Relaxed structures: Pb4SnSTe4

Films of Pb4SnSTe4 with (010) faces were cut to different thicknesses. Each has the bulk's composition, and bare surfaces. Indices refer to the conventional cell of the ordered crystal (Cm). On the hexagonal axes of the simpler crystal in which Sn and Pb aren't told apart, (010) is of the type {11-20}. The in-plane lattice was held at the bulk's, and all atoms relaxed.

The (010) surface of Pb4SnSTe4 (Cm), 4.6 Å film, relaxed in PBEsol:
20
Lattice="18.3486 -0.0189 0 -1.073 7.6415 0 0 0 15.2834" pbc="T T F"
Te 1.508 1.495 6.365
Te 4.892 4.576 6.352
Te 9.371 0.013 6.464
Te 15.379 6.069 6.488
Sn 14.376 0.832 6.706
Pb 10.473 5.254 6.696
Pb 7.1 2.271 6.914
Pb 17.656 3.797 6.887
Pb 2.668 6.858 6.948
S 12.48 3.09 7.024
Pb 3.204 3.037 8.335
S 11.943 6.911 8.26
Pb 6.563 6.092 8.369
Pb 17.119 7.618 8.396
Pb 11.01 1.433 8.587
Sn 13.839 4.653 8.577
Te 15.915 2.249 8.795
Te 8.835 3.834 8.819
Te 5.429 0.755 8.931
Te 0.971 5.316 8.918

The (010) surface of Pb4SnSTe4 (Cm), 6.9 Å film, relaxed in PBEsol:
30
Lattice="18.3486 -0.0189 0 -1.073 7.6415 0 0 0 17.5668" pbc="T T F"
Te 9.227 0.083 6.548
Te 1.404 1.572 6.552
Te 4.774 4.644 6.566
Pb 10.722 5.25 6.635
Te 15.295 6.194 6.551
Pb 7.341 2.229 6.655
Pb 17.759 3.593 6.703
Pb 2.854 6.765 6.703
Sn 14.363 0.421 6.762
S 12.359 3.321 6.923
Pb 18.12 0.009 8.783
Te 5.444 0.9 8.783
Pb 10.998 1.547 8.783
Te 15.828 2.228 8.783
Pb 3.141 3.085 8.783
Te 8.838 3.947 8.783
Sn 13.796 4.556 8.783
Te 0.925 5.416 8.783
Pb 6.534 6.149 8.783
S 11.884 6.787 8.783
S 12.359 3.321 10.644
Sn 14.363 0.421 10.805
Pb 7.341 2.229 10.912
Pb 17.759 3.593 10.864
Pb 10.722 5.25 10.932
Pb 2.854 6.765 10.864
Te 9.227 0.083 11.019
Te 1.404 1.572 11.015
Te 4.774 4.644 11.001
Te 15.295 6.194 11.015

The (010) surface of Pb4SnSTe4 (Cm), 9.1 Å film, relaxed in PBEsol:
40
Lattice="18.3486 -0.0189 0 -1.073 7.6415 0 0 0 19.8502" pbc="T T F"
Te 1.516 1.524 6.331
Te 4.879 4.608 6.33
Te 9.402 0.063 6.441
Te 15.3 6.049 6.514
Pb 7.086 2.229 6.784
Pb 17.716 3.804 6.77
Pb 10.569 5.287 6.82
Sn 14.328 0.677 6.901
S 12.452 3.118 6.943
Pb 2.688 6.861 6.861
Pb 3.215 3.054 8.367
Pb 6.578 6.128 8.381
Pb 17.127 7.611 8.405
Pb 11.004 1.481 8.613
Sn 13.817 4.547 8.615
S 11.912 6.88 8.624
Te 16.011 2.323 8.775
Te 8.733 3.792 8.771
Te 5.418 0.776 8.88
Te 0.979 5.343 8.866
Te 1.515 1.523 10.984
Te 4.881 4.596 10.97
Te 15.474 6.144 11.076
Te 8.197 7.613 11.079
Sn 14.354 0.727 11.235
S 12.448 3.059 11.226
Pb 10.468 5.302 11.237
Pb 17.663 3.79 11.445
Pb 7.114 2.307 11.47
Pb 2.678 6.874 11.484
Sn 13.792 4.498 12.949
S 11.915 6.939 12.907
Pb 11.106 1.466 13.031
Pb 3.225 3.041 12.99
Pb 18.252 -0.017 13.08
Pb 6.549 6.05 13.066
Te 15.836 2.228 13.336
Te 8.865 3.884 13.409
Te 5.416 0.787 13.52
Te 0.98 5.345 13.519
